Computed properties of BaCaF2I2 (R3m)

BaCaF2I2 was modelled from BaCdF2I2 (R3m; itself made from CdF2 by substitution) by replacing Cd by Ca.

How was it computed?
The geometry is from PBEsol (VASP, 520 eV cutoff) under symmetry constraints. Values from the machine-learned potential PET-MAD-S 1.6 follow a separate relaxation.

Computing times, on virtual CPUs of a shared server
Method | k-points | One run
PBEsol (VASP) | 7×7×7 | 5.6 min on 1 CPU
PET-MAD-S 1.6 | n/a | under 1 s on 1 CPU
One run is the wall time to compute the 6-atom cell from scratch, at fixed geometry with those k-points, plus any analysis of its bands, orbitals and charges, which differs between methods.

A machine-learned potential finds that this structure, once disturbed, distorts and gains at least 24 meV per atom. Spin-orbit coupling is left out of the properties listed below, though the crystal holds I. The formation energy's elemental references include the I2 molecule.

What does the calculation predict?
Property | PBEsol | PET-MAD-S 1.6
Band gap (eV) | 3.46 | n/a
Formation energy (eV/atom) | −2.767 | −3.051
Volume per atom (Å³) | 29.10 | 29.68
Bulk modulus (GPa) | n/a | 31
Harmonic-mean electron mass (m_e) | 0.498 | n/a
Harmonic-mean hole mass (m_e) | 0.91 | n/a

In PBEsol the gap is direct; the valence edge is mainly I p.

What is known of its stability?
At 0 K, PET-MAD-S 1.6 finds no imaginary vibration in a supercell of 24 atoms.

Where are the atoms?
data_BaCaF2I2
_symmetry_space_group_name_H-M 'R3m'
_symmetry_Int_Tables_number 160
_cell_length_a 4.254
_cell_length_b 4.254
_cell_length_c 33.417
_cell_angle_alpha 90
_cell_angle_beta 90
_cell_angle_gamma 120
loop_
_atom_site_label
_atom_site_fract_x
_atom_site_fract_y
_atom_site_fract_z
F1 0 0 0.6386
F2 0 0 0.1338
Ca1 0 0 0.982
I1 0 0 0.8873
I2 0 0 0.3767
Ba1 0 0 0.4816

Ba has 3 F at 2.50 and 4 I at 3.45 to 3.51 Å; Ca has 3 F at 2.48 and 4 I at 3.16 to 3.20 Å.